Relaxed structures: LiGaAs2O7

One point defect at a time was put into LiGaAs2O7: O vacancy (site 1 of 4); Ga interstitial. The perfect cell has 33 atoms. Its lattice was held, and the atoms relaxed.

LiGaAs2O7 (C2), relaxed in r2SCAN:
{"group": "C2", "cell": {"a": 6.657, "b": 8.191, "c": 4.703, "beta": 104.2}, "sites": [["As", "4c", 0.2149, 0.7148, 0.4065], ["Ga", "2a", 0, 0.3747, 0], ["Li", "2a", 0, 0.9996, 0], ["O", "2b", 0, 0.8011, 0.5], ["O", "4c", 0.1068, 0.1941, 0.2736], ["O", "4c", 0.1628, 0.5303, 0.2635], ["O", "4c", 0.2499, 0.8573, 0.1663]]}

LiGaAs2O7 (C2), relaxed in r2SCAN+D4:
{"group": "C2", "cell": {"a": 6.632, "b": 8.16, "c": 4.692, "beta": 104.17}, "sites": [["As", "4c", 0.2151, 0.7151, 0.4066], ["Ga", "2a", 0, 0.3747, 0], ["Li", "2a", 0, 0.9995, 0], ["O", "2b", 0, 0.8024, 0.5], ["O", "4c", 0.1061, 0.1935, 0.2735], ["O", "4c", 0.162, 0.5298, 0.265], ["O", "4c", 0.2492, 0.8575, 0.1647]]}

A neutral O vacancy (site 1 of 4) in LiGaAs2O7 (C2), 33-atom cell, relaxed in r2SCAN:
{"group": "C2", "cell": {"a": 12.788, "b": 8.191, "c": 7.146, "beta": 94.87}, "sites": [["As", "4c", 0.0629, 0.2851, 0.2791], ["As", "4c", 0.0873, 0.7907, 0.4065], ["As", "4c", 0.2316, 0.7837, 0.9466], ["Ga", "2a", 0, 0.6259, 0], ["Ga", "4c", 0.1695, 0.1263, 0.6643], ["Li", "2a", 0, 0, 0], ["Li", "4c", 0.1866, 0.4964, 0.6665], ["O", "4c", 0.0287, 0.141, 0.7728], ["O", "4c", 0.0303, 0.4696, 0.199], ["O", "4c", 0.0484, 0.805, 0.1733], ["O", "4c", 0.1145, 0.3059, 0.5021], ["O", "4c", 0.1401, 0.641, 0.8922], ["O", "4c", 0.142, 0.9741, 0.4648], ["O", "4c", 0.1632, 0.1982, 0.1594], ["O", "4c", 0.1805, 0.6476, 0.4566], ["O", "4c", 0.2024, 0.9675, 0.8601], ["O", "4c", 0.2251, 0.3026, 0.8259]]}

A neutral O vacancy (site 1 of 4) in LiGaAs2O7 (C2), 33-atom cell, relaxed in PBEsol:
{"group": "C2", "cell": {"a": 12.771, "b": 8.226, "c": 7.153, "beta": 94.44}, "sites": [["As", "4c", 0.0616, 0.2857, 0.2812], ["As", "4c", 0.0882, 0.7901, 0.4054], ["As", "4c", 0.2309, 0.7843, 0.9474], ["Ga", "2a", 0, 0.6249, 0], ["Ga", "4c", 0.1698, 0.1254, 0.6643], ["Li", "2a", 0, 0.0003, 0], ["Li", "4c", 0.1877, 0.4969, 0.6677], ["O", "4c", 0.0287, 0.1391, 0.7735], ["O", "4c", 0.0291, 0.4715, 0.2028], ["O", "4c", 0.0493, 0.8051, 0.1713], ["O", "4c", 0.1132, 0.3065, 0.5054], ["O", "4c", 0.1399, 0.6399, 0.8909], ["O", "4c", 0.1435, 0.9739, 0.4632], ["O", "4c", 0.1636, 0.1983, 0.1617], ["O", "4c", 0.1815, 0.6457, 0.4559], ["O", "4c", 0.2006, 0.9696, 0.8646], ["O", "4c", 0.225, 0.303, 0.8246]]}

A neutral O vacancy (site 1 of 4) in LiGaAs2O7 (C2), 33-atom cell, relaxed in r2SCAN+D4:
{"group": "C2", "cell": {"a": 12.749, "b": 8.16, "c": 7.125, "beta": 94.78}, "sites": [["As", "4c", 0.0621, 0.2845, 0.2791], ["As", "4c", 0.087, 0.7908, 0.4064], ["As", "4c", 0.2322, 0.7837, 0.9469], ["Ga", "2a", 0, 0.6259, 0], ["Ga", "4c", 0.1705, 0.1263, 0.6634], ["Li", "2a", 0, 0.0002, 0], ["Li", "4c", 0.1839, 0.4965, 0.6678], ["O", "4c", 0.0289, 0.4697, 0.1999], ["O", "4c", 0.0296, 0.1399, 0.7727], ["O", "4c", 0.0483, 0.8053, 0.1727], ["O", "4c", 0.1144, 0.3063, 0.502], ["O", "4c", 0.1402, 0.6413, 0.8915], ["O", "4c", 0.1417, 0.9746, 0.464], ["O", "4c", 0.1619, 0.1971, 0.1574], ["O", "4c", 0.1803, 0.647, 0.4573], ["O", "4c", 0.2043, 0.9679, 0.8591], ["O", "4c", 0.2254, 0.3036, 0.825]]}

A neutral Ga interstitial in LiGaAs2O7 (C2), 33-atom cell, relaxed in r2SCAN:
34
Lattice="5.5077 0 4.5535 4.4774 -4.0953 -4.5645 4.4774 4.0953 -4.5645" pbc="T T T"
As 7.436 1.436 -7.419
O 8.248 -1.426 -6.705
O 7.396 1.418 -5.748
O 10.236 0.428 -5.534
O 6.157 -1.113 -5.426
Ga 11.091 -1.064 -4.579
Li 7.53 -0.043 -4.486
O 9.202 -1.181 -3.89
O 5.66 0.269 -3.698
O 4.535 -3.001 -3.512
O 8.699 1.678 -3.5
O 6.055 2.918 -3.538
O 11.791 0.355 -3.393
Ga 6.159 -3.504 -2.768
As 8.572 -2.219 -2.75
As 5.303 1.532 -2.61
O 6.97 -1.747 -2.429
As 2.305 1.833 -1.883
O 10.657 2.585 -1.921
As 9.168 1.909 -1.809
O 9.438 -2.388 -1.338
O 6.344 1.546 -1.256
O 8.954 0.367 -1.137
O 4.802 -0.949 -1.006
O 2.214 0.417 -0.986
O 8.37 3.056 -0.849
Ga 3.12 -1.05 -0.19
As 5.823 -2.013 -0.124
Ga 9.984 -0.884 -0.12
Li 7.296 0.219 -0.119
O 8.448 -1.09 1.012
O 7.042 1.571 1.204
O 3.634 0.308 1.28
Li 5.669 -0.012 3.872

A neutral Ga interstitial in LiGaAs2O7 (C2), 33-atom cell, relaxed in PBEsol:
34
Lattice="5.4955 0 4.5784 4.4552 -4.1128 -4.5747 4.4552 4.1128 -4.5747" pbc="T T T"
As 7.297 1.497 -7.391
O 7.465 1.506 -5.713
O 10.185 0.385 -5.562
O 6.203 -1.189 -5.314
Ga 11.08 -1.061 -4.605
Li 7.493 0.004 -4.461
O 9.152 -1.129 -3.914
O 5.475 0.28 -3.655
O 5.989 3.083 -3.665
O 4.499 -2.827 -3.501
O 8.561 1.671 -3.468
O 11.807 0.208 -3.272
Ga 6.112 -3.373 -2.758
As 8.563 -2.146 -2.721
As 5.36 1.687 -2.712
O 6.987 -1.651 -2.264
O 3.799 2.472 -2.22
O 10.643 2.419 -1.961
As 2.215 1.802 -1.928
As 9.101 1.823 -1.775
O 9.518 -2.452 -1.369
O 6.387 1.619 -1.342
O 2.192 0.303 -1.16
O 8.883 0.256 -1.149
O 4.966 -0.844 -0.796
O 8.432 3.053 -0.799
Li 7.104 0.163 -0.279
Ga 3.204 -0.94 -0.166
Ga 9.92 -0.993 -0.067
As 5.819 -2.124 0.024
O 8.258 -1.098 0.949
O 6.945 1.554 1.15
O 3.532 0.424 1.276
Li 5.746 -0.112 3.883

A neutral Ga interstitial in LiGaAs2O7 (C2), 33-atom cell, relaxed in r2SCAN+D4:
34
Lattice="5.4876 0 4.5438 4.4602 -4.0798 -4.5539 4.4602 4.0798 -4.5539" pbc="T T T"
As 7.396 1.439 -7.398
O 8.222 -1.401 -6.699
O 7.37 1.406 -5.73
O 10.193 0.426 -5.523
O 6.137 -1.104 -5.42
Ga 11.05 -1.061 -4.568
Li 7.505 -0.044 -4.471
O 9.162 -1.182 -3.886
O 5.651 0.269 -3.694
O 4.516 -2.969 -3.507
O 8.663 1.671 -3.494
O 6.015 2.902 -3.533
O 11.736 0.355 -3.384
Ga 6.129 -3.497 -2.765
As 8.538 -2.21 -2.737
As 5.27 1.515 -2.597
O 6.939 -1.735 -2.409
As 2.304 1.826 -1.881
O 10.625 2.578 -1.926
As 9.138 1.898 -1.807
O 9.407 -2.387 -1.33
O 6.327 1.541 -1.258
O 8.927 0.356 -1.139
O 4.78 -0.935 -1.008
O 2.209 0.417 -0.977
O 8.35 3.043 -0.838
Ga 3.105 -1.054 -0.18
As 5.809 -1.999 -0.137
Ga 9.952 -0.89 -0.109
Li 7.274 0.218 -0.122
O 8.408 -1.072 1.016
O 7.016 1.56 1.201
O 3.61 0.302 1.286
Li 5.656 -0.02 3.863
